Relaxed structures: Cd5Hg3S7Se

A uniaxial stress strained Cd5Hg3S7Se along [0001]. Positive strain is tensile. Indices refer to the conventional cell of the ordered crystal (R3m). The atoms and the rest of the lattice relaxed, so that the only stress is the imposed one.

Cd5Hg3S7Se (R3m), relaxed in LDA (SIESTA):
{"group": "R3m", "cell": {"a": 4.124, "c": 80.74}, "sites": [["Cd", "3a", 0, 0, 0.0014], ["Cd", "3a", 0, 0, 0.3756], ["Cd", "3a", 0, 0, 0.6272], ["Cd", "3a", 0, 0, 0.7499], ["Cd", "3a", 0, 0, 0.8741], ["Hg", "3a", 0, 0, 0.1243], ["Hg", "3a", 0, 0, 0.2482], ["Hg", "3a", 0, 0, 0.4995], ["S", "3a", 0, 0, 0.0929], ["S", "3a", 0, 0, 0.2171], ["S", "3a", 0, 0, 0.3446], ["S", "3a", 0, 0, 0.4682], ["S", "3a", 0, 0, 0.7188], ["S", "3a", 0, 0, 0.8431], ["S", "3a", 0, 0, 0.9703], ["Se", "3a", 0, 0, 0.5947]]}

Cd5Hg3S7Se (R3m), +1.5% uniaxial strain along [0001], relaxed in PBE (Quantum ESPRESSO):
{"group": "R3m", "cell": {"a": 4.218, "c": 84.295}, "sites": [["Cd", "3a", 0, 0, 0.0011], ["Cd", "3a", 0, 0, 0.3754], ["Cd", "3a", 0, 0, 0.6268], ["Cd", "3a", 0, 0, 0.7497], ["Cd", "3a", 0, 0, 0.874], ["Hg", "3a", 0, 0, 0.1242], ["Hg", "3a", 0, 0, 0.2482], ["Hg", "3a", 0, 0, 0.4992], ["S", "3a", 0, 0, 0.0932], ["S", "3a", 0, 0, 0.2176], ["S", "3a", 0, 0, 0.3447], ["S", "3a", 0, 0, 0.4684], ["S", "3a", 0, 0, 0.719], ["S", "3a", 0, 0, 0.8434], ["S", "3a", 0, 0, 0.9704], ["Se", "3a", 0, 0, 0.5947]]}

Cd5Hg3S7Se (R3m), +1.5% uniaxial strain along [0001], relaxed in LDA (SIESTA):
{"group": "R3m", "cell": {"a": 4.102, "c": 81.95}, "sites": [["Cd", "3a", 0, 0, 0.1261], ["Cd", "3a", 0, 0, 0.2503], ["Cd", "3a", 0, 0, 0.373], ["Cd", "3a", 0, 0, 0.6246], ["Cd", "3a", 0, 0, 0.9988], ["Hg", "3a", 0, 0, 0.5007], ["Hg", "3a", 0, 0, 0.752], ["Hg", "3a", 0, 0, 0.8759], ["S", "3a", 0, 0, 0.0295], ["S", "3a", 0, 0, 0.1567], ["S", "3a", 0, 0, 0.281], ["S", "3a", 0, 0, 0.5316], ["S", "3a", 0, 0, 0.6552], ["S", "3a", 0, 0, 0.7826], ["S", "3a", 0, 0, 0.9068], ["Se", "3a", 0, 0, 0.4051]]}

Cd5Hg3S7Se (R3m), +3% uniaxial strain along [0001], relaxed in PBE (Quantum ESPRESSO):
{"group": "R3m", "cell": {"a": 4.2, "c": 85.541}, "sites": [["Cd", "3a", 0, 0, 0.001], ["Cd", "3a", 0, 0, 0.3752], ["Cd", "3a", 0, 0, 0.6267], ["Cd", "3a", 0, 0, 0.7496], ["Cd", "3a", 0, 0, 0.8739], ["Hg", "3a", 0, 0, 0.124], ["Hg", "3a", 0, 0, 0.2481], ["Hg", "3a", 0, 0, 0.499], ["S", "3a", 0, 0, 0.0934], ["S", "3a", 0, 0, 0.2178], ["S", "3a", 0, 0, 0.3448], ["S", "3a", 0, 0, 0.4685], ["S", "3a", 0, 0, 0.7191], ["S", "3a", 0, 0, 0.8435], ["S", "3a", 0, 0, 0.9705], ["Se", "3a", 0, 0, 0.5949]]}

Cd5Hg3S7Se (R3m), +3% uniaxial strain along [0001], relaxed in LDA (SIESTA):
{"group": "R3m", "cell": {"a": 4.081, "c": 83.161}, "sites": [["Cd", "3a", 0, 0, 0.001], ["Cd", "3a", 0, 0, 0.3752], ["Cd", "3a", 0, 0, 0.6268], ["Cd", "3a", 0, 0, 0.7495], ["Cd", "3a", 0, 0, 0.8738], ["Hg", "3a", 0, 0, 0.1238], ["Hg", "3a", 0, 0, 0.2479], ["Hg", "3a", 0, 0, 0.499], ["S", "3a", 0, 0, 0.0933], ["S", "3a", 0, 0, 0.2177], ["S", "3a", 0, 0, 0.3449], ["S", "3a", 0, 0, 0.4685], ["S", "3a", 0, 0, 0.7192], ["S", "3a", 0, 0, 0.8435], ["S", "3a", 0, 0, 0.9707], ["Se", "3a", 0, 0, 0.5951]]}

Cd5Hg3S7Se (R3m), +4.5% uniaxial strain along [0001], relaxed in PBE (Quantum ESPRESSO):
{"group": "R3m", "cell": {"a": 4.183, "c": 86.787}, "sites": [["Cd", "3a", 0, 0, 0.0009], ["Cd", "3a", 0, 0, 0.3751], ["Cd", "3a", 0, 0, 0.6265], ["Cd", "3a", 0, 0, 0.7494], ["Cd", "3a", 0, 0, 0.8737], ["Hg", "3a", 0, 0, 0.1239], ["Hg", "3a", 0, 0, 0.2479], ["Hg", "3a", 0, 0, 0.4988], ["S", "3a", 0, 0, 0.0935], ["S", "3a", 0, 0, 0.2179], ["S", "3a", 0, 0, 0.345], ["S", "3a", 0, 0, 0.4686], ["S", "3a", 0, 0, 0.7193], ["S", "3a", 0, 0, 0.8437], ["S", "3a", 0, 0, 0.9707], ["Se", "3a", 0, 0, 0.595]]}

Cd5Hg3S7Se (R3m), +4.5% uniaxial strain along [0001], relaxed in LDA (SIESTA):
{"group": "R3m", "cell": {"a": 4.06, "c": 84.372}, "sites": [["Cd", "3a", 0, 0, 0.1264], ["Cd", "3a", 0, 0, 0.2507], ["Cd", "3a", 0, 0, 0.3734], ["Cd", "3a", 0, 0, 0.6249], ["Cd", "3a", 0, 0, 0.9991], ["Hg", "3a", 0, 0, 0.5012], ["Hg", "3a", 0, 0, 0.7522], ["Hg", "3a", 0, 0, 0.8764], ["S", "3a", 0, 0, 0.0291], ["S", "3a", 0, 0, 0.1563], ["S", "3a", 0, 0, 0.2807], ["S", "3a", 0, 0, 0.5313], ["S", "3a", 0, 0, 0.6549], ["S", "3a", 0, 0, 0.7821], ["S", "3a", 0, 0, 0.9065], ["Se", "3a", 0, 0, 0.4048]]}

Cd5Hg3S7Se (R3m), +4.5% uniaxial strain along [0001], other dimensions held, relaxed in PBE (Quantum ESPRESSO):
{"group": "R3m", "cell": {"a": 4.237, "c": 86.787}, "sites": [["Cd", "3a", 0, 0, 0.1261], ["Cd", "3a", 0, 0, 0.2504], ["Cd", "3a", 0, 0, 0.3734], ["Cd", "3a", 0, 0, 0.6247], ["Cd", "3a", 0, 0, 0.999], ["Hg", "3a", 0, 0, 0.501], ["Hg", "3a", 0, 0, 0.7519], ["Hg", "3a", 0, 0, 0.8759], ["S", "3a", 0, 0, 0.0295], ["S", "3a", 0, 0, 0.1565], ["S", "3a", 0, 0, 0.2808], ["S", "3a", 0, 0, 0.5315], ["S", "3a", 0, 0, 0.6552], ["S", "3a", 0, 0, 0.7822], ["S", "3a", 0, 0, 0.9066], ["Se", "3a", 0, 0, 0.4052]]}

Cd5Hg3S7Se (R3m), +4.5% uniaxial strain along [0001], other dimensions held, relaxed in LDA (SIESTA):
{"group": "R3m", "cell": {"a": 4.124, "c": 84.372}, "sites": [["Cd", "3a", 0, 0, 0.1263], ["Cd", "3a", 0, 0, 0.2505], ["Cd", "3a", 0, 0, 0.3733], ["Cd", "3a", 0, 0, 0.6247], ["Cd", "3a", 0, 0, 0.999], ["Hg", "3a", 0, 0, 0.501], ["Hg", "3a", 0, 0, 0.7521], ["Hg", "3a", 0, 0, 0.8761], ["S", "3a", 0, 0, 0.0293], ["S", "3a", 0, 0, 0.1565], ["S", "3a", 0, 0, 0.2808], ["S", "3a", 0, 0, 0.5314], ["S", "3a", 0, 0, 0.655], ["S", "3a", 0, 0, 0.7823], ["S", "3a", 0, 0, 0.9066], ["Se", "3a", 0, 0, 0.4051]]}
